Relaxed structures: KAlSiO4

One point defect at a time was put into KAlSiO4: Al vacancy; Al interstitial. The perfect cell has 42 atoms. Its lattice was held, and the atoms relaxed.

A neutral Al vacancy in KAlSiO4 (P63), 42-atom cell, spin-polarized, relaxed in PBEsol (VASP):
{"group": "P3", "cell": {"a": 8.934, "c": 8.807}, "sites": [["Al", "1a", 0, 0, 0.0488], ["Al", "1c", "2/3", "1/3", 0.0493], ["Al", "3d", 0.3298, 0.3244, 0.5488], ["K", "3d", 0.0129, 0.3498, 0.7436], ["K", "3d", 0.0239, 0.3669, 0.2291], ["O", "1a", 0, 0, 0.2437], ["O", "1b", "1/3", "2/3", 0.2619], ["O", "1c", "2/3", "1/3", 0.245], ["O", "3d", 0.0817, 0.8826, 0.4864], ["O", "3d", 0.1351, 0.5917, 0.5055], ["O", "3d", 0.1805, 0.778, 0.9993], ["O", "3d", 0.2157, 0.1096, 0.9842], ["O", "3d", 0.3295, 0.3188, 0.7464], ["O", "3d", 0.4675, 0.2519, 0.4867], ["O", "3d", 0.5271, 0.4047, 0.987], ["Si", "1a", 0, 0, 0.4273], ["Si", "1b", "1/3", "2/3", 0.4472], ["Si", "1c", "2/3", "1/3", 0.429], ["Si", "3d", 0.3276, 0.3124, 0.9304]]}

A neutral Al interstitial in KAlSiO4 (P63), 42-atom cell, spin-polarized, relaxed in PBEsol (VASP):
43
Lattice="0 0 -8.8072 7.7369 4.4669 0 7.7369 -4.4669 0" pbc="T T T"
O 8.243 0.234 -8.691
O 13.389 0.257 -8.631
Al 7.681 -1.389 -8.421
Al 12.848 -1.387 -8.329
Al 2.477 -1.27 -8.315
O 7.828 -1.757 -6.672
K 5.034 0.047 -6.663
K 10.763 0.462 -6.711
O 2.483 -1.311 -6.564
O 5.172 2.92 -6.584
Si 9.573 -2.287 -6.451
K 7.559 4.26 -6.504
Si 5.1 2.87 -4.95
Al 7.544 -1.597 -4.883
Si 10.25 2.908 -4.948
O 9.313 -1.888 -4.683
O 4.063 -1.885 -4.559
O 9.294 1.632 -4.603
O 4.24 1.542 -4.54
O 6.709 -3.002 -4.385
O 12.132 -0.24 -4.376
O 6.97 -0.072 -4.39
O 6.623 2.761 -4.381
O 1.975 -0.257 -4.137
Al 2.619 1.346 -3.926
Al 12.803 1.315 -3.883
Al 7.684 1.44 -3.929
O 10.403 -2.793 -2.251
K 5.138 0.021 -2.256
K 15.408 0.01 -2.232
K 10.266 0.059 -2.222
O 7.865 1.487 -2.183
O 12.768 1.42 -2.137
Si 10.315 -2.801 -0.634
Si 7.708 1.613 -0.568
Si 5.068 -2.858 -0.524
O 8.727 -2.598 -0.3
O 11.231 -1.541 -0.152
O 6.134 1.851 -0.213
O 6.024 -1.587 -0.123
O 3.141 0.239 -0.086
O 11.28 1.908 -0.035
O 8.579 2.896 -0.049
